Crystal record: Cd2Mg3Se3Te2 (R3m)

This crystal was derived from Cd2Zn3Se3Te2 (R3m; itself made from ZnSe by substitution) by replacing Zn by Mg.

How was it computed?
The geometry is from PBEsol (VASP, 450 eV cutoff) under symmetry constraints. Single-point runs followed with TPSS (VASP). Values from the machine-learned potential MACE-MPA-0 follow a separate relaxation.

Computing times, on virtual CPUs of a shared server
Method | k-points | One run
PBEsol (VASP) | 7×7×7 | 5 min on 1 CPU
TPSS (VASP) | 7×7×7 | 14 min on 4 CPUs
MACE-MPA-0 | n/a | under 1 s on 1 CPU
One run is the wall time to compute the 10-atom cell from scratch, at fixed geometry with those k-points, plus any analysis of its bands, orbitals and charges, which differs between methods.

Spin-orbit coupling is left out of the properties listed below, though the crystal holds Te.

Where are the atoms?
data_Cd2Mg3Se3Te2
_symmetry_space_group_name_H-M 'R3m'
_symmetry_Int_Tables_number 160
_cell_length_a 4.374
_cell_length_b 4.374
_cell_length_c 53.426
_cell_angle_alpha 90
_cell_angle_beta 90
_cell_angle_gamma 120
loop_
_atom_site_label
_atom_site_fract_x
_atom_site_fract_y
_atom_site_fract_z
Mg1 0 0 0.9948
Mg2 0 0 0.8063
Mg3 0 0 0.2014
Se1 0 0 0.1532
Se2 0 0 0.5481
Se3 0 0 0.9467
Cd1 0 0 0.3999
Cd2 0 0 0.5976
Te1 0 0 0.3477
Te2 0 0 0.7542

What is known of its stability?
At 0 K, MACE-MPA-0 finds no imaginary vibration in a supercell of 40 atoms.

What does the calculation predict?
Property | PBEsol | MACE-MPA-0 | TPSS
Band gap (eV) | 0.52 | n/a | 0.78
Formation energy (eV/atom) | −0.815 | −0.881 | n/a
Volume per atom (Å³) | 29.51 | 31.12 | n/a
Bulk modulus (GPa) | n/a | 40 | n/a
Harmonic-mean electron mass (m_e) | 0.125 | n/a | 0.154
Harmonic-mean hole mass (m_e) | 0.30 | n/a | 0.35

In PBEsol the gap is direct; the valence edge is mainly Te p.